Magnetic moments of TbCo3Ni2Ge (P63/mmc)

The starting structure is that of PrNi5Sn (P63/mmc), with Pr replaced by Tb, the Ni on one of its sites replaced by Co, and Sn replaced by Ge.

VASP relaxed the atoms and the lattice in PBE, with PBE PAW potentials (Co, Ni_pv, Ge_d, Tb_3), a 520 eV cutoff, Gaussian smearing of 0.1 eV and 7×7×2 k-points along the computed cell's own vectors. The spins are collinear and spin–orbit coupling is left out, so no moment has an orbital part. An atom's moment is the part within a sphere round it, so the atoms' moments needn't add up to the cell's. In a test, such moments on V to Ni lay typically 0.2 to 0.4 μB from measured ordered moments. In a test, a search of spin orders like the one below ended with antiparallel spins for three in four known antiferromagnets, and with parallel ones for seven in eight ferromagnets.

Computing times, on virtual CPUs of a shared Intel Xeon server
Method | k-points | Work | Runs | Total CPU time
PBE (VASP) | 7×7×2 | 1 cell of 28 atoms, relaxed | 4 | 21 h
A total includes any relaxation, mostly from another method's geometry, and further runs for band edges, spin states, other properties or references, whose cells and meshes can differ.

The 4f electrons of Tb are frozen in the core, as in Tb³⁺, so no computed moment includes theirs. By Hund's rules the free ion has 9 μB, from spin and orbit together, and a crystal's field can lower that. The PBE formation energy is against the pure elements, each relaxed by the same method, and has no fitted corrections. In a test on known compounds, such values lay typically 0.05 eV per atom from measured enthalpies, and over 0.18 in one case of ten. It doesn't show whether the crystal is stable against other compounds.

The crystal is hexagonal, P63/mmc (No. 194), with a = 4.769 Å, c = 19.156 Å. These and the sites are of the conventional cell, and the computed one has 28 atoms.

Element | Site | Position | Spin moment in PBE, without the 4f electrons of Tb (μB)
Co | 12k | 0.3316, 0.1658, 0.1426 | 1.26
Ni | 4f | 2/3, 1/3, 0.0349 | 0.13
Ni | 2d | 2/3, 1/3, 1/4 | 0.44
Ni | 2b | 0, 0, 1/4 | 0.22
Ge | 4f | 1/3, 2/3, 0.0894 | −0.04
Tb | 2c | 1/3, 2/3, 1/4 | −0.17
Tb | 2a | 0, 0, 0 | −0.12

Property | Method and value
Net spin moment of the 28-atom cell, without the 4f electrons of Tb | PBE gives 15.66 μB
Formation energy | PBE gives −0.276 eV/atom
Volume | PBE gives 13.48 Å³ per atom

In PBE the state given has parallel spins, and no gap or one of under 0.1 eV. Its spins started with sizes of 2.5 μB on Co and 1.5 μB on Ni. The crystal was first relaxed from a start with parallel spins, and two other patterns of signs were then tried at that geometry. The first state is the one given. The nearest other had antiparallel spins that cancel, and lay 4 meV per atom of Co or Ni above it. So small a difference leaves the true order open. The relaxation kept the symmetry of the atoms and their starting spins. Any distortions of under 0.02 Å were then averaged out.